Relaxed structures: SrBi2HfO6

One point defect at a time was put into SrBi2HfO6: O interstitial; Li interstitial. The perfect cell has 30 atoms. Its lattice was held, and the atoms relaxed.

A neutral O interstitial in SrBi2HfO6 (R3), 30-atom cell, relaxed in r2SCAN (VASP):
31
Lattice="-6.0009 0 0 3.0005 -5.1969 0 0 0 15.0369" pbc="T T T"
O -2.167 -3.045 0.747
O -2.212 -0.364 0.71
O -4.48 -1.7 0.826
Bi -0.062 -3.453 1.486
Hf -2.928 -1.643 2.262
O -0.503 -5.007 3.018
O -3.942 -3.44 2.994
O -1.063 -2.004 3.093
O -4.047 -2.281 3.931
Bi 0.09 -0.227 4.278
Sr 0.015 -3.561 4.972
O -1.514 -0.083 5.762
O -2.174 -3.897 5.942
O 0.709 -1.456 6.04
Bi -3.011 -1.896 6.688
Hf -0.051 -0.061 7.43
O -3.689 -3.46 8.208
O -1.319 -1.414 8.267
O -4.294 -0.305 8.381
Bi -0.124 -3.541 9.177
Sr -3.093 -1.76 10.065
O 0.759 -4.805 10.817
O -1.617 -3.527 10.841
O 0.66 -2.118 10.855
Bi -0.043 -0.028 11.687
Hf -0.022 -3.473 12.344
O -1.213 -4.9 13.217
O 1.774 -3.815 13.229
O -0.652 -1.755 13.266
Bi -2.992 -1.707 14.139
Sr -2.976 -5.191 15.031

A neutral O interstitial in SrBi2HfO6 (R3), 30-atom cell, relaxed in PBEsol (VASP):
31
Lattice="-5.9584 0 0 2.9792 -5.1601 0 0 0 15.0207" pbc="T T T"
O -2.168 -3.03 0.748
O -2.203 -0.347 0.744
O -4.487 -1.698 0.831
Bi -0.073 -3.432 1.5
Hf -2.924 -1.64 2.261
O -3.928 -3.44 2.994
O -0.564 -4.99 3.053
O -1.074 -1.995 3.112
O -4.042 -2.291 3.926
Bi 0.105 -0.24 4.248
Sr 0.01 -3.551 4.979
O -1.521 -0.109 5.792
O -2.172 -3.878 5.922
O 0.727 -1.463 6.026
Bi -2.992 -1.849 6.68
Hf -0.036 -0.053 7.409
O -3.676 -3.45 8.229
O -1.254 -1.441 8.279
O -4.202 -0.31 8.316
Bi -0.083 -3.473 9.136
Sr -3.044 -1.73 10.047
O 0.784 -4.765 10.821
O -1.598 -3.504 10.823
O 0.668 -2.075 10.827
Bi -0.042 -0.008 11.66
Hf -0.025 -3.439 12.319
O -1.183 -4.866 13.217
O 1.782 -3.728 13.219
O -0.681 -1.73 13.235
Bi -2.991 -1.701 14.109
Sr -2.971 -5.154 14.994

A neutral O interstitial in SrBi2HfO6 (R3), 30-atom cell, relaxed in HSE06 (VASP):
31
Lattice="-6.0087 0 0 3.0043 -5.2037 0 0 0 15.2249" pbc="T T T"
O -2.2 -0.371 0.704
O -2.169 -3.047 0.769
O -4.467 -1.665 0.841
Bi -0.076 -3.417 1.555
Hf -2.924 -1.619 2.289
O -0.459 -4.978 3.036
O -3.948 -3.381 3.037
O -1.047 -2.002 3.09
O -4.03 -2.244 3.96
Bi 0.102 -0.186 4.395
Sr 0.04 -3.539 5.018
O -1.496 -0.035 5.816
O -2.144 -3.9 6.005
O 0.696 -1.433 6.1
Bi -2.986 -1.922 6.793
Hf -0.053 -0.067 7.51
O -3.652 -3.451 8.254
O -1.366 -1.389 8.311
O -4.325 -0.303 8.499
Bi -0.169 -3.624 9.368
Sr -3.128 -1.809 10.16
O 0.699 -4.858 10.94
O -1.634 -3.54 10.972
O 0.672 -2.168 11.028
Bi -0.043 -0.079 11.895
Hf -0.025 -3.502 12.491
O -1.265 -4.923 13.347
O 1.746 -3.912 13.367
O -0.637 -1.774 13.423
Bi -2.98 -1.691 14.389
Sr -2.976 -5.185 15.212

A neutral Li interstitial in SrBi2HfO6 (R3), 30-atom cell, spin-polarized, relaxed in r2SCAN (VASP):
31
Lattice="-6.0009 0 0 3.0005 -5.1969 0 0 0 15.0369" pbc="T T T"
O -4.57 -1.644 0.639
O -2.185 -2.872 0.72
O -2.296 -0.143 0.72
Bi -0.081 -3.367 1.655
Hf -3.103 -1.548 2.138
O -0.653 -5.021 3.059
O -4.344 -2.723 3.233
O -1.505 -2.144 3.313
Bi -0.027 -0.514 4.18
Li -2.791 -3.012 4.356
Sr 0.08 -3.736 5.092
O -2.218 -4.12 5.787
O -1.448 -0.264 5.883
O 0.744 -1.915 6.544
Bi -3.078 -1.867 7.007
Hf 0.026 -0.142 7.401
O -4.075 -0.327 8.304
O -3.429 -3.543 8.386
O -1.217 -1.332 8.511
Bi -0.028 -3.334 9.164
Sr -2.98 -1.622 10.252
O -1.5 -3.425 10.826
O 0.722 -1.984 10.808
O 0.84 -4.672 10.905
Bi -3.023 -5.092 11.621
Hf 0.008 -3.335 12.347
O -1.159 -4.743 13.243
O 1.864 -3.576 13.19
O -0.636 -1.562 13.16
Bi -3.043 -1.57 14.055
Sr -3.026 -5.025 14.986

A neutral Li interstitial in SrBi2HfO6 (R3), 30-atom cell, spin-polarized, relaxed in PBEsol (VASP):
31
Lattice="-5.9584 0 0 2.9792 -5.1601 0 0 0 15.0207" pbc="T T T"
O -2.178 -2.86 0.726
O -4.573 -1.645 0.654
O -2.298 -0.131 0.721
Bi -0.092 -3.317 1.659
Hf -3.095 -1.518 2.131
O -0.682 -4.982 3.087
O -4.35 -2.667 3.253
O -1.491 -2.112 3.303
Bi 0.009 -0.535 4.179
Li -2.785 -2.988 4.337
Sr 0.085 -3.721 5.089
O -2.215 -4.027 5.81
O -1.449 -0.27 5.892
O 0.777 -1.855 6.46
Bi -2.996 -1.859 6.989
Hf 0.042 -0.131 7.397
O -4.026 -0.29 8.298
O -3.45 -3.529 8.402
O -1.185 -1.343 8.493
Bi 0.021 -3.356 9.139
Sr -2.944 -1.63 10.221
O -1.492 -3.422 10.813
O 0.734 -1.967 10.819
O 0.837 -4.651 10.878
Bi -2.977 -5.061 11.607
Hf 0.004 -3.315 12.328
O -1.161 -4.737 13.22
O 1.854 -3.553 13.179
O -0.674 -1.571 13.161
Bi -3.021 -1.571 14.026
Sr -3.018 -4.993 14.966
